Computed properties of Sn2ReWS6Se2 (Cm)

Sn2ReWS6Se2 was modelled from SnMoS3Se (C2/m; itself made from MoS2 by substitution) by replacing Mo by W, then replacing 50% of the W by Re in an ordered pattern.

Method
r2SCAN+D3(BJ): meta-GGA DFT (VASP), gave the structure
rev-vdW-DF2: plane-wave DFT (VASP), relaxed for itself
BEEF-vdW: plane-wave DFT (VASP), relaxed for itself

Computing times, on virtual CPUs of a shared Intel Xeon server
Method | k-points | One run
r2SCAN+D3(BJ) (VASP) | 9×5×9 | 6.4 min on 16 CPUs
rev-vdW-DF2 (VASP) | 9×5×9 | 4.5 min on 12 CPUs
BEEF-vdW (VASP) | 9×5×9 | 5.7 min on 16 CPUs
One run is the wall time to compute the 12-atom cell from scratch, at fixed geometry with those k-points, plus any analysis of its bands, orbitals and charges, which differs between methods.

The formation energy's elemental references include the S8 molecule. BEEF-vdW is a GGA with nonlocal correlation for dispersion forces, fitted with surface chemistry in mind. The density of states is a broadened average over interpolated bands, and can be 20% or more from the value at the Fermi level itself.

Structure
The crystal is monoclinic (Cm). Its primitive cell in POSCAR format:
Sn2ReWS6Se2
1.0
0 3.3591 0
-1.2253 0 6.1892
12.3664 -1.6795 -0.5792
S Se Re W Sn
6 2 1 1 2
Direct
0.9344 0.5667 0.8689
0.8055 0.4274 0.6111
0.6867 0.9929 0.3734
0.0648 0.4361 0.1296
0.3121 0.0091 0.6242
0.194 0.568 0.388
0.5598 0.8741 0.1196
0.4429 0.1255 0.8858
0.127 0.7874 0.254
0.8748 0.2128 0.7495
0.3671 0.6931 0.7342
0.6308 0.307 0.2616

Properties
Property | Method and value
Formation energy (eV/atom) | r2SCAN+D3(BJ) gives −0.334, rev-vdW-DF2 gives −0.330, BEEF-vdW gives −0.241
Volume per atom (Å³) | r2SCAN+D3(BJ) gives 21.23, rev-vdW-DF2 gives 21.31, BEEF-vdW gives 23.65
Density of states within 0.4 eV of E_F (states/eV per atom) | r2SCAN+D3(BJ) gives 0.25, rev-vdW-DF2 gives 0.36, BEEF-vdW gives 0.35

It has no band gap in r2SCAN+D3(BJ).